Relaxed structures: Sr2Ni4GeSi

One point defect at a time was put into Sr2Ni4GeSi: Ni vacancy (next to 3 Ni and 3 Si); Ni vacancy (next to 3 Ge and 3 Ni); Si-on-Ni antisite (next to 3 Ge and 3 Ni). The perfect cell has 32 atoms. Its lattice was held, and the atoms relaxed.

A neutral Ni vacancy (next to 3 Ni and 3 Si) in Sr2Ni4GeSi (P-3m1), 32-atom cell, relaxed in r2SCAN:
{"group": "P3m1", "cell": {"a": 8.107, "c": 10.49}, "sites": [["Ge", "1b", "1/3", "2/3", 0.0008], ["Ge", "3d", 0.3329, 0.1665, 0.9996], ["Ni", "1a", 0, 0, 0.9684], ["Ni", "1c", "2/3", "1/3", 0.0293], ["Ni", "1c", "2/3", "1/3", 0.4577], ["Ni", "3d", 0.0002, 0.5001, 0.9661], ["Ni", "3d", 0.0016, 0.5008, 0.5324], ["Ni", "3d", 0.1641, 0.3282, 0.4727], ["Ni", "3d", 0.1667, 0.3334, 0.0337], ["Si", "1b", "1/3", "2/3", 0.5097], ["Si", "3d", 0.3411, 0.1706, 0.4911], ["Sr", "1a", 0, 0, 0.267], ["Sr", "1c", "2/3", "1/3", 0.7439], ["Sr", "3d", 0.0006, 0.5003, 0.2504], ["Sr", "3d", 0.1677, 0.3354, 0.7508]]}

A neutral Ni vacancy (next to 3 Ni and 3 Si) in Sr2Ni4GeSi (P-3m1), 32-atom cell, relaxed in PBEsol:
{"group": "P3m1", "cell": {"a": 8.07, "c": 10.378}, "sites": [["Ge", "1b", "1/3", "2/3", 0.0008], ["Ge", "3d", 0.333, 0.1665, 0.9997], ["Ni", "1a", 0, 0, 0.9679], ["Ni", "1c", "2/3", "1/3", 0.0312], ["Ni", "1c", "2/3", "1/3", 0.457], ["Ni", "3d", 0.0002, 0.5001, 0.9648], ["Ni", "3d", 0.0012, 0.5006, 0.5333], ["Ni", "3d", 0.1636, 0.3271, 0.4718], ["Ni", "3d", 0.1667, 0.3335, 0.035], ["Si", "1b", "1/3", "2/3", 0.5095], ["Si", "3d", 0.34, 0.17, 0.491], ["Sr", "1a", 0, 0, 0.2658], ["Sr", "1c", "2/3", "1/3", 0.7444], ["Sr", "3d", 0.0009, 0.5004, 0.2505], ["Sr", "3d", 0.1677, 0.3353, 0.7508]]}

A neutral Ni vacancy (next to 3 Ge and 3 Ni) in Sr2Ni4GeSi (P-3m1), 32-atom cell, relaxed in r2SCAN:
{"group": "P3m1", "cell": {"a": 8.107, "c": 10.49}, "sites": [["Ge", "1b", "1/3", "2/3", 0.9871], ["Ge", "3d", 0.3324, 0.1662, 0.01], ["Ni", "1a", 0, 0, 0.5311], ["Ni", "1c", "2/3", "1/3", 0.0437], ["Ni", "1c", "2/3", "1/3", 0.4714], ["Ni", "3d", 0.0001, 0.5001, 0.5324], ["Ni", "3d", 0.1662, 0.3324, 0.0284], ["Ni", "3d", 0.1667, 0.3334, 0.4676], ["Ni", "3d", 0.5008, 0.0017, 0.9662], ["Si", "1b", "1/3", "2/3", 0.4995], ["Si", "3d", 0.3329, 0.1664, 0.5005], ["Sr", "1a", 0, 0, 0.2394], ["Sr", "1c", "2/3", "1/3", 0.7528], ["Sr", "3d", 0.0003, 0.5001, 0.2525], ["Sr", "3d", 0.1675, 0.3351, 0.7457]]}

A neutral Ni vacancy (next to 3 Ge and 3 Ni) in Sr2Ni4GeSi (P-3m1), 32-atom cell, relaxed in PBEsol:
{"group": "P3m1", "cell": {"a": 8.07, "c": 10.378}, "sites": [["Ge", "1b", "1/3", "2/3", 0.9872], ["Ge", "3d", 0.3314, 0.1657, 0.01], ["Ni", "1a", 0, 0, 0.5318], ["Ni", "1c", "2/3", "1/3", 0.0442], ["Ni", "1c", "2/3", "1/3", 0.4697], ["Ni", "3d", 0.0001, 0.5001, 0.5337], ["Ni", "3d", 0.1662, 0.3323, 0.0297], ["Ni", "3d", 0.1667, 0.3335, 0.4663], ["Ni", "3d", 0.5011, 0.0022, 0.965], ["Si", "1b", "1/3", "2/3", 0.4995], ["Si", "3d", 0.3329, 0.1665, 0.5004], ["Sr", "1a", 0, 0, 0.2404], ["Sr", "1c", "2/3", "1/3", 0.7523], ["Sr", "3d", 0.0005, 0.5002, 0.2524], ["Sr", "3d", 0.1674, 0.3349, 0.7456]]}

A neutral Si-on-Ni antisite (next to 3 Ge and 3 Ni) in Sr2Ni4GeSi (P-3m1), 32-atom cell, relaxed in r2SCAN:
{"group": "P3m1", "cell": {"a": 8.107, "c": 10.49}, "sites": [["Ge", "1b", "1/3", "2/3", 0.9887], ["Ge", "3d", 0.3456, 0.1728, 0.0166], ["Ni", "1a", 0, 0, 0.5299], ["Ni", "1c", "2/3", "1/3", 0.0539], ["Ni", "1c", "2/3", "1/3", 0.4726], ["Ni", "3d", 0.0001, 0.5, 0.5322], ["Ni", "3d", 0.0013, 0.5007, 0.968], ["Ni", "3d", 0.159, 0.3179, 0.0229], ["Ni", "3d", 0.1667, 0.3333, 0.4655], ["Si", "1a", 0, 0, 0.9466], ["Si", "1b", "1/3", "2/3", 0.4976], ["Si", "3d", 0.3333, 0.1667, 0.4998], ["Sr", "1a", 0, 0, 0.2539], ["Sr", "1c", "2/3", "1/3", 0.7542], ["Sr", "3d", 0.0024, 0.5012, 0.2547], ["Sr", "3d", 0.1683, 0.3366, 0.7412]]}

A neutral Si-on-Ni antisite (next to 3 Ge and 3 Ni) in Sr2Ni4GeSi (P-3m1), 32-atom cell, relaxed in PBEsol:
{"group": "P3m1", "cell": {"a": 8.07, "c": 10.378}, "sites": [["Ge", "1b", "1/3", "2/3", 0.9892], ["Ge", "3d", 0.3455, 0.1728, 0.0169], ["Ni", "1a", 0, 0, 0.5316], ["Ni", "1c", "2/3", "1/3", 0.0548], ["Ni", "1c", "2/3", "1/3", 0.4711], ["Ni", "3d", 0.0001, 0.5, 0.5333], ["Ni", "3d", 0.001, 0.5005, 0.967], ["Ni", "3d", 0.1593, 0.3185, 0.0238], ["Ni", "3d", 0.1666, 0.3332, 0.4644], ["Si", "1a", 0, 0, 0.9454], ["Si", "1b", "1/3", "2/3", 0.4976], ["Si", "3d", 0.3333, 0.1666, 0.4998], ["Sr", "1a", 0, 0, 0.2541], ["Sr", "1c", "2/3", "1/3", 0.7539], ["Sr", "3d", 0.0029, 0.5014, 0.2546], ["Sr", "3d", 0.1685, 0.337, 0.7411]]}
